Mo3Cr2C2N3 (I4mm)

This crystal was derived from Zr3Cr2C2N3 (I4mm; itself made from ZrN by substitution) by replacing Zr by Mo.

r2SCAN: meta-GGA DFT (VASP), gave the structure
PBEsol: plane-wave DFT (VASP), relaxed for itself
PET-OMat-S: machine-learned potential, relaxed for itself

Computing times, on virtual CPUs of a shared Intel Xeon server
Method | k-points | One run
r2SCAN (VASP) | 10×10×10 | not given
PBEsol (VASP) | 10×10×10 | not given
MS1 (VASP) | 10×10×10 | not given
HSE06 (VASP) | 5×5×5 | not given
PET-OMat-S | n/a | under 1 s on 1 CPU
PBEsol+DMFT (w2dynamics) | 12×12×12 | 32 min on 16 CPUs
One run is the wall time to compute the 10-atom cell from scratch, at fixed geometry with those k-points, plus any analysis of its bands, orbitals and charges, which differs between methods. DMFT's k-points and times are for primitive cells, which can have fewer atoms, and one run covers its bands and all the iterations of its loop.

A machine-learned potential finds that this structure, once disturbed, distorts and gains at least 24 meV per atom. r2SCAN tends to overstate a metal's moments. The formation energy's elemental references include diamond-cubic C. The density of states is a broadened average over interpolated bands, and can be 20% or more from the value at the Fermi level itself. The spins were started parallel, and another order may lie lower.

Property | Method and value
Formation energy (eV/atom) | PBEsol gives −0.213, PET-OMat-S gives −0.139
Spin moment per atom (μB) | PBEsol gives 0.38
Volume per atom (Å³) | PBEsol gives 9.47, PET-OMat-S gives 9.84
Density of states at E_F (states/eV per atom) | PBEsol gives 0.57

Dynamical mean-field theory (PBEsol+DMFT in w2dynamics; U = 5.7 eV and J = 0.7 eV on Cr d; U = 3.7 eV and J = 0.53 eV on Mo d; a static U of 6 eV on N p) describes the paramagnet at 600 K. Such results depend on U and J, and some true Mott insulators stay metals. The paramagnet is a metal whose carriers scatter off the localised d electrons of Cr, so no mass enhancement is given. It has unscreened d moments of up to 2.8 μB.

At 0 K, PET-OMat-S finds it unstable, with imaginary vibration at the zone centre (down to 100i cm⁻¹).

The crystal is tetragonal (I4mm). Its primitive cell in POSCAR format:
Mo3Cr2C2N3
1.0
0 -3.0044 0
-3.0044 0 0
1.5022 -1.5022 -10.9223
C N Cr Mo
2 3 2 3
Direct
0.0061 0.9939 0.9878
0.5984 0.4016 0.8031
0.3889 0.6111 0.2221
0.7976 0.2024 0.4049
0.1993 0.8007 0.6013
0.2975 0.7025 0.405
0.1046 0.8954 0.7907
0.9089 0.0911 0.1823
0.695 0.305 0.61
0.5036 0.4964 0.9927